Relaxed structures: Cu2FeSnS4

In Cu2FeSnS4, one Sn atom in 4 was replaced by Ge or Sb. All runs used one cell of 32 atoms, in which the atoms and the lattice relaxed.

Cu2FeSnS4 (Fmm2), spin-polarized, relaxed in PBE (VASP):
{"group": "Fmm2", "cell": {"a": 7.734, "b": 7.736, "c": 10.727}, "sites": [["Cu", "8b", 0.25, 0.25, 0.2504], ["Fe", "4a", 0, 0, 0.9994], ["S", "8c", 0, 0.2325, 0.1317], ["S", "8d", 0.2335, 0, 0.8681], ["Sn", "4a", 0, 0, 0.5003]]}

Ge substituting for Sn in Cu2FeSnS4 (Fmm2), 1 in 4, spin-polarized, relaxed in PBE (VASP):
{"group": "Imm2", "cell": {"a": 7.68, "b": 15.354, "c": 10.706}, "sites": [["Cu", "8e", 0.2463, 0.1232, 0.7455], ["Cu", "8e", 0.2488, 0.1241, 0.2539], ["Fe", "2a", 0, 0, 0.0011], ["Fe", "2b", 0, 0.5, 0], ["Fe", "4d", 0, 0.2486, 0.5002], ["Ge", "2a", 0, 0, 0.4987], ["S", "4c", 0.2324, 0, 0.8689], ["S", "4c", 0.2473, 0.5, 0.8764], ["S", "4d", 0, 0.1166, 0.1331], ["S", "4d", 0, 0.1251, 0.6221], ["S", "4d", 0, 0.366, 0.6352], ["S", "4d", 0, 0.3829, 0.1308], ["S", "8e", 0.2334, 0.2524, 0.3671], ["Sn", "2b", 0, 0.5, 0.5017], ["Sn", "4d", 0, 0.2491, 0.9995]]}

Sb substituting for Sn in Cu2FeSnS4 (Fmm2), 1 in 4, spin-polarized, relaxed in PBE (VASP):
{"group": "Imm2", "cell": {"a": 7.769, "b": 15.525, "c": 10.715}, "sites": [["Cu", "8e", 0.2493, 0.3756, 0.7491], ["Cu", "8e", 0.2499, 0.3742, 0.2502], ["Fe", "2a", 0, 0, 0.0006], ["Fe", "2b", 0, 0.5, 0.0007], ["Fe", "4d", 0, 0.2503, 0.5011], ["S", "4c", 0.2218, 0.5, 0.8654], ["S", "4c", 0.231, 0, 0.8673], ["S", "4d", 0, 0.1159, 0.1325], ["S", "4d", 0, 0.1382, 0.6355], ["S", "4d", 0, 0.3668, 0.6307], ["S", "4d", 0, 0.3839, 0.1329], ["S", "8e", 0.2307, 0.249, 0.3684], ["Sb", "2a", 0, 0, 0.4996], ["Sn", "2b", 0, 0.5, 0.4979], ["Sn", "4d", 0, 0.2501, 0.9998]]}
